Crystal record: C26H10N4Te4 (P-1)

This crystal was derived from C26H10N4S4 (P-1) by replacing S by Te.

Our DFT code relaxed the cell in r2SCAN+D3(BJ), with our DFT code's soft PAW datasets, plane waves to 500 eV, Gaussian smearing of 0.02 eV. That geometry also served for the hybrid HSE06+D3(BJ) (VASP).

Computing times, on virtual CPUs of a shared AMD EPYC server
Method | k-points | One run
r2SCAN+D3(BJ) (our DFT code) | 3×3×2 | 65 s on 2 CPUs
r2SCAN+rVV10 (our DFT code) | 3×3×2 | 1.8 min on 8 CPUs
HISS+SOC (our DFT code) | 2×2×1 | 3.6 min on 6 CPUs
HSE06+D3(BJ) (VASP) | 2×2×2 | not given
One run is the wall time to compute the 44-atom cell from scratch, at fixed geometry with those k-points, plus any analysis of its bands, orbitals and charges, which differs between methods. Semilocal runs correct the energies, forces and stresses of HSE06+D3(BJ) (VASP) for a coarse k-mesh, and a single run's time leaves them out.

Spin-orbit coupling is left out of the properties listed below, though the crystal holds Te. The formation energy's elemental references include diamond-cubic C. The HSE06+D3(BJ) k-mesh is coarse, which can put its gap about 0.1 eV off.

Triclinic, P-1 (No. 2), with a = 7.778 Å, b = 7.931 Å, c = 9.828 Å, α = 96.1°, β = 97.2°, γ = 94.5°
H 2i (0.186, 0.018, 0.957), 2i (0.226, 0.715, 0.013), 2i (0.565, 0.211, 0.560), 2i (0.051, 0.203, 0.541), 2i (0.068, 0.616, 0.286)
C 2i (0.765, 0.078, 0.110), 2i (0.742, 0.241, 0.082), 2i (0.674, 0.348, 0.183), 2i (0.640, 0.284, 0.304), 2i (0.569, 0.386, 0.407), 2i (0.535, 0.553, 0.374), 2i (0.534, 0.336, 0.534), 2i (0.069, 0.395, 0.399), 2i (0.029, 0.333, 0.524), 2i (0.037, 0.566, 0.379), 2i (0.138, 0.290, 0.299), 2i (0.180, 0.124, 0.318), 2i (0.166, 0.345, 0.171)
N 2i (0.784, 0.013, 0.667), 2i (0.186, 0.391, 0.066)
Te 2i (0.698, 0.032, 0.300), 2i (0.606, 0.598, 0.181)

In r2SCAN+D3(BJ) it is unstable against its elements.

Property | Method and value
Band gap (eV) | r2SCAN+D3(BJ) gives 0.07, HSE06+D3(BJ) gives 0.38
Formation energy (eV/atom) | r2SCAN+D3(BJ) gives 0.244
Volume per atom (Å³) | r2SCAN+D3(BJ) gives 13.53
Harmonic-mean hole mass (m_e) | HSE06+D3(BJ) gives 1.08

The machine-learned potential SevenNet-0+D3(BJ) has no result, as it relaxes the crystal to another structure.